Computed properties of Cd3GeO4 (Cm)

Cd3GeO4 was derived from Sn3GeO4 (Cm; itself made from SnO by substitution) by replacing Sn by Cd.

VASP relaxed the cell in r2SCAN+rVV10, with PBE PAW potentials (O, Ge_d, Cd), a 520 eV cutoff, Gaussian smearing of 0.1 eV. A copy was also relaxed with rev-vdW-DF2 (VASP).

Computing times, on virtual CPUs of a shared Intel Xeon server
Method | k-points | One run
r2SCAN+rVV10 (VASP) | 11×11×3 | 2.5 min on 8 CPUs
rev-vdW-DF2 (VASP) | 11×11×3 | 3.3 min on 1 CPU
r2SCAN (VASP) | 11×11×3 | 6 min on 4 CPUs
One run is the wall time to compute the 8-atom cell from scratch, at fixed geometry with those k-points, plus any analysis of its bands, orbitals and charges, which differs between methods.

An atom moved by 1.1 Å as the cell relaxed, so its bonds may not be those that it was built with. A machine-learned potential finds that this structure, once disturbed, distorts and gains at least 12 meV per atom. The density of states is a broadened average over interpolated bands, and can be 20% or more from the value at the Fermi level itself.

The crystal is monoclinic (Cm). Its primitive cell in extended XYZ format, in Å:
8
Lattice="2.2972 -2.2331 0.2065 2.2972 2.2331 0.2065 0.9804 0 10.7189" pbc="T T T"
O 3 0 0.464
O 2.459 0 5.965
O 0.449 0 2.97
O 4.413 0 7.815
Ge 2.562 0 7.838
Cd 1.686 0 10.371
Cd 4.857 0 5.565
Cd 2.793 0 2.649

Formation energy (eV/atom): r2SCAN+rVV10 gives −1.236, rev-vdW-DF2 gives −1.153
Volume per atom (Å³): r2SCAN+rVV10 gives 13.63, rev-vdW-DF2 gives 13.98
Density of states at E_F (states/eV per atom): r2SCAN+rVV10 gives 0.16, rev-vdW-DF2 gives 0.19

It has no band gap in r2SCAN+rVV10.